Crystal record: Ca4F6BrCl (Pm)

This crystal was derived from Sr2F3Cl (R3m; itself made from SrF2 by substitution) by replacing Sr by Ca, then replacing 50% of the Cl by Br in an ordered pattern.

Method
Structure relaxed by PBEsol in our DFT code. Also run on that structure: the hybrid PBE0@PBE (GPAW). Relaxed separately: the machine-learned potential PET-MAD-S 1.6.

Computing times, on virtual CPUs of a shared Intel Xeon (Granite Rapids) server
Method | k-points | One run
PBEsol (our DFT code) | 6×4×3 | 30 s on 1 CPU
r2SCAN (our DFT code) | 6×4×3 | 69 s on 1 CPU
PBE0@PBE (GPAW) | 4×2×2 | not given
PET-MAD-S 1.6 | n/a | under 1 s on 1 CPU
One run is the wall time to compute the 12-atom cell from scratch, at fixed geometry with those k-points, plus any analysis of its bands, orbitals and charges, which differs between methods.

The formation energy's elemental references include the Br2 molecule.

Properties
Property | Method and value
Band gap (eV) | PBEsol gives 5.01, PBE0@PBE gives 7.23
Formation energy (eV/atom) | PBEsol gives −3.505, PET-MAD-S 1.6 gives −3.806
Volume per atom (Å³) | PBEsol gives 17.10, PET-MAD-S 1.6 gives 17.38
Mean static permittivity | PBEsol gives 7.4
Bulk modulus (GPa) | PBEsol gives 44, PET-MAD-S 1.6 gives 45
Harmonic-mean electron mass (m_e) | PBEsol gives 0.561

In PBEsol the gap is direct in this ordered cell; the valence edge is mainly Br p; the conduction edge is mainly Ca s.

Stability
At 0 K, PBEsol finds no imaginary vibration at the zone centre.

Structure
The crystal is monoclinic, Pm (No. 6), with a = 6.655 Å, b = 3.844 Å, c = 8.324 Å, β = 105.5°. Its sites are F 1a (0.121, 0, 0.362), 1b (0.619, 1/2, 0.359), 1b (0.890, 1/2, 0.167), 1a (0.387, 0, 0.165), 1a (0.847, 0, 0.545), 1b (0.351, 1/2, 0.548); Br 1b (0.118, 1/2, 0.858); Cl 1a (0.627, 0, 0.879); Ca 1a (0.026, 0, 0.084), 1b (0.529, 1/2, 0.081), 1b (0.992, 1/2, 0.475), 1a (0.493, 0, 0.478).